Relaxed structures: SrAu4In

The amount of K in SrAu4In was varied, by putting it in place of one Sr atom in cells of 48 and 24 atoms. In each cell the atoms and the lattice relaxed.

SrAu4In (F-43m), relaxed in PBEsol (VASP):
{"group": "F-43m", "cell": {"a": 7.914}, "sites": [["Au", "16e", 0.1246, 0.1246, 0.6246], ["In", "4c", 0.25, 0.25, 0.25], ["Sr", "4a", 0, 0, 0]]}

SrAu4In (F-43m), relaxed in BEEF-vdW (VASP):
{"group": "F-43m", "cell": {"a": 8.187}, "sites": [["Au", "16e", 0.1247, 0.1247, 0.6247], ["In", "4c", 0.25, 0.25, 0.25], ["Sr", "4a", 0, 0, 0]]}

SrAu4In (F-43m), relaxed in WC (GPAW):
{"group": "F-43m", "cell": {"a": 7.961}, "sites": [["Au", "16e", 0.1247, 0.1247, 0.6247], ["In", "4c", 0.25, 0.25, 0.25], ["Sr", "4a", 0, 0, 0]]}

SrAu4In (F-43m), relaxed in SCAN (VASP):
{"group": "F-43m", "cell": {"a": 7.92}, "sites": [["Au", "16e", 0.1246, 0.1246, 0.6246], ["In", "4c", 0.25, 0.25, 0.25], ["Sr", "4a", 0, 0, 0]]}

K substituting for Sr in SrAu4In (F-43m), 12.5% K, relaxed in r2SCAN (VASP):
{"group": "F-43m", "cell": {"a": 16.01}, "sites": [["Au", "16e", 0.1878, 0.1878, 0.8122], ["Au", "16e", 0.1879, 0.1879, 0.3121], ["Au", "48h", 0.0625, 0.0625, 0.3121], ["Au", "48h", 0.0628, 0.0628, 0.8115], ["In", "16e", 0.1211, 0.1211, 0.1211], ["In", "16e", 0.125, 0.125, 0.625], ["K", "4a", 0, 0, 0], ["Sr", "4b", 0, 0, 0.5], ["Sr", "24g", 0.001, 0.25, 0.25]]}

K substituting for Sr in SrAu4In (F-43m), 12.5% K, relaxed in PBEsol (VASP):
{"group": "F-43m", "cell": {"a": 15.829}, "sites": [["Au", "16e", 0.1878, 0.1878, 0.8122], ["Au", "16e", 0.1878, 0.1878, 0.3122], ["Au", "48h", 0.0625, 0.0625, 0.3121], ["Au", "48h", 0.0627, 0.0627, 0.8117], ["In", "16e", 0.1217, 0.1217, 0.1217], ["In", "16e", 0.125, 0.125, 0.625], ["K", "4a", 0, 0, 0], ["Sr", "4b", 0, 0, 0.5], ["Sr", "24g", 0.0008, 0.25, 0.25]]}

K substituting for Sr in SrAu4In (F-43m), 25% K, relaxed in r2SCAN (VASP):
{"group": "P-43m", "cell": {"a": 8.007}, "sites": [["Au", "4e", 0.376, 0.376, 0.624], ["Au", "12i", 0.1261, 0.1261, 0.6222], ["In", "4e", 0.2426, 0.2426, 0.2426], ["K", "1a", 0, 0, 0], ["Sr", "3c", 0, 0.5, 0.5]]}

K substituting for Sr in SrAu4In (F-43m), 25% K, relaxed in PBEsol (VASP):
{"group": "P-43m", "cell": {"a": 7.915}, "sites": [["Au", "4e", 0.3758, 0.3758, 0.6242], ["Au", "12i", 0.1259, 0.1259, 0.6228], ["In", "4e", 0.2436, 0.2436, 0.2436], ["K", "1a", 0, 0, 0], ["Sr", "3c", 0, 0.5, 0.5]]}

K substituting for Sr in SrAu4In (F-43m), 25% K, relaxed in BEEF-vdW (VASP):
{"group": "P-43m", "cell": {"a": 8.209}, "sites": [["Au", "4e", 0.376, 0.376, 0.624], ["Au", "12i", 0.1274, 0.1274, 0.6203], ["In", "4e", 0.2459, 0.2459, 0.2459], ["K", "1a", 0, 0, 0], ["Sr", "3c", 0, 0.5, 0.5]]}

K substituting for Sr in SrAu4In (F-43m), 25% K, relaxed in WC (GPAW):
{"group": "P-43m", "cell": {"a": 7.962}, "sites": [["Au", "4e", 0.3757, 0.3757, 0.6243], ["Au", "12i", 0.1258, 0.1258, 0.623], ["In", "4e", 0.2434, 0.2434, 0.2434], ["K", "1a", 0, 0, 0], ["Sr", "3c", 0, 0.5, 0.5]]}

K substituting for Sr in SrAu4In (F-43m), 25% K, relaxed in SCAN (VASP):
{"group": "P-43m", "cell": {"a": 7.918}, "sites": [["Au", "4e", 0.3759, 0.3759, 0.6241], ["Au", "12i", 0.1261, 0.1261, 0.6222], ["In", "4e", 0.2438, 0.2438, 0.2438], ["K", "1a", 0, 0, 0], ["Sr", "3c", 0, 0.5, 0.5]]}
